Computed properties of Cd4HgSSe4 (R3m)

The starting structure is that of CdSe (F-43m), with 1/5 of the Se replaced by S and 1/5 of the Cd replaced by Hg in one ordered arrangement.

Structure relaxed by PBEsol in the program VASP. Relaxed separately: the machine-learned potential PET-OMat-S.

Computing times, on virtual CPUs of a shared server
Method | k-points | One run
PBEsol (VASP) | 6×6×6 | 3.7 min on 1 CPU
PET-OMat-S | n/a | under 1 s on 1 CPU
One run is the wall time to compute the 10-atom cell from scratch, at fixed geometry with those k-points, plus any analysis of its bands, orbitals and charges, which differs between methods.

Spin-orbit coupling is left out of the properties listed below, though the crystal holds Hg. The formation energy's elemental references include the S8 molecule.

Property | PBEsol | PET-OMat-S
Band gap (eV) | 0.03 | n/a
Formation energy (eV/atom) | −0.491 | −0.536
Volume per atom (Å³) | 27.68 | 29.30
Bulk modulus (GPa) | 53 | 45
Shear modulus (GPa) | 15 | 15
Debye temperature from elasticity (K) | 176 | 178
Highest TO phonon at Γ (cm⁻¹) | 271 | 255

The PBEsol gap is so narrow that the bands may be crossed or inverted. The force field Stillinger-Weber disagrees on the Debye temperature from elasticity, giving 244 K.

At 0 K, PBEsol finds no imaginary vibration at the zone centre.

Trigonal, R3m (No. 160, hexagonal axes), with a = 4.280 Å, c = 52.364 Å
S 3a (0, 0, 0.3493)
Se 3a (0, 0, 0.7481), 3a (0, 0, 0.1500), 3a (0, 0, 0.5508), 3a (0, 0, 0.9517)
Cd 3a (0, 0, 0.0021), 3a (0, 0, 0.3977), 3a (0, 0, 0.2003), 3a (0, 0, 0.6012)
Hg 3a (0, 0, 0.7987)

Hg has 4 Se at 2.64 to 2.65 Å.